Crystal record: Ir4Pd2In5Ga (I4/mmm)

This crystal was modelled from Ir2PdGa3 (P4/mmm) by replacing 83.3% of the Ga by In in an ordered pattern.

We optimised the atoms and lattice with plane-wave r2SCAN in our DFT code, keeping the symmetry. For comparison we relaxed it with the hybrid HSE06 (our DFT code), PBEsol (our DFT code) and the machine-learned potential PET-OMAD-S.

Computing times, on virtual CPUs of a shared AMD EPYC server
Method | k-points | One run
r2SCAN (our DFT code) | 7×7×7 | 88 s on 1 CPU
PBEsol (our DFT code) | 7×7×7 | 65 s on 1 CPU
SCAN (VASP) | 7×7×7 | not given
HSE06 (our DFT code) | 7×7×7 | 96 s on 16 CPUs
PET-OMAD-S | n/a | under 1 s on 1 CPU
One run is the wall time to compute the 12-atom cell from scratch, at fixed geometry with those k-points, plus any analysis of its bands, orbitals and charges, which differs between methods.

HSE06 tends to make a metal's bands too wide and its moments too large, so a GGA is often nearer to measurement. The density of states is a broadened average over interpolated bands, and can be 20% or more from the value at the Fermi level itself.

The crystal is tetragonal (I4/mmm). Its primitive cell in fractional coordinates:
a, b, c = 4.318, 4.318, 11.051 Å; α, β, γ = 101.26°, 101.26°, 90°
In 0.25 0.75 0.5
In 0.0875 0.5875 0.1751
In 0.588 0.088 0.1759
In 0.4125 0.9125 0.8249
In 0.912 0.412 0.8241
Ga 0.75 0.25 0.5
Pd 0 0 0
Pd 0.5 0.5 0
Ir 0.1726 0.1726 0.3452
Ir 0.6726 0.6726 0.3452
Ir 0.3274 0.3274 0.6548
Ir 0.8274 0.8274 0.6548

Property | r2SCAN | HSE06 | PBEsol | PET-OMAD-S
Formation energy (eV/atom) | −0.318 | −0.434 | −0.251 | −0.251
Volume per atom (Å³) | 16.50 | 16.43 | 16.27 | 16.31
Bulk modulus (GPa) | n/a | n/a | 181 | 167
Density of states within 0.4 eV of E_F (states/eV per atom) | 0.25 | 0.19 | 0.27 | n/a
Shear modulus (GPa) | n/a | n/a | 60 | 56
Debye temperature from elasticity (K) | n/a | n/a | 276 | 267

It has no band gap in r2SCAN. It has none in HSE06 either.

At 0 K, r2SCAN finds no imaginary vibration at the zone centre. Its r2SCAN energy of mixing from Ir2PdGa3 and Ir2PdIn3 in the P4/mmm structure is +8 meV/atom.